Computed properties of NbRuC (P-62m)

NbRuC was built from ZrRuC (P-62m; itself made from ZrRuSi by substitution) by replacing Zr by Nb.

Method
The geometry is from PBE (GPAW, 550 eV cutoff) under symmetry constraints. Values from the machine-learned potential PET-MAD-S 1.6 follow a separate relaxation.

Computing times, on virtual CPUs of a shared server
Method | k-points | One run
PBE (GPAW) | 6×6×10 | 2.5 min on 2 CPUs
PET-MAD-S 1.6 | n/a | under 1 s on 1 CPU
One run is the wall time to compute the 9-atom cell from scratch, at fixed geometry with those k-points, plus any analysis of its bands, orbitals and charges, which differs between methods.

A machine-learned potential finds that this structure, once disturbed, distorts and gains at least 55 meV per atom. The density of states is a broadened average over interpolated bands, and can be 20% or more from the value at the Fermi level itself. The formation energy's elemental references include diamond-cubic C.

Structure
The crystal is hexagonal (P-62m). Its primitive cell in fractional coordinates:
a, b, c = 6.063, 6.063, 3.343 Å; α, β, γ = 90°, 90°, 120°
C 0 0 0.5
C 0.6667 0.3333 0
C 0.3333 0.6667 0
Nb 0.4135 0.4135 0.5
Nb 0.5865 0 0.5
Nb 0 0.5865 0.5
Ru 0 0.2453 0
Ru 0.2453 0 0
Ru 0.7547 0.7547 0

Properties
Property | PBE | PET-MAD-S 1.6
Formation energy (eV/atom) | −0.002 | −0.059
Volume per atom (Å³) | 11.82 | 11.78
Density of states at E_F (states/eV per atom) | 0.58 | n/a

It has no band gap in PBE, and the states at the Fermi level are mainly Ru d and Nb d.

Stability
At 0 K, PET-MAD-S 1.6 finds it unstable, with imaginary vibration at the zone centre (down to 29i cm⁻¹).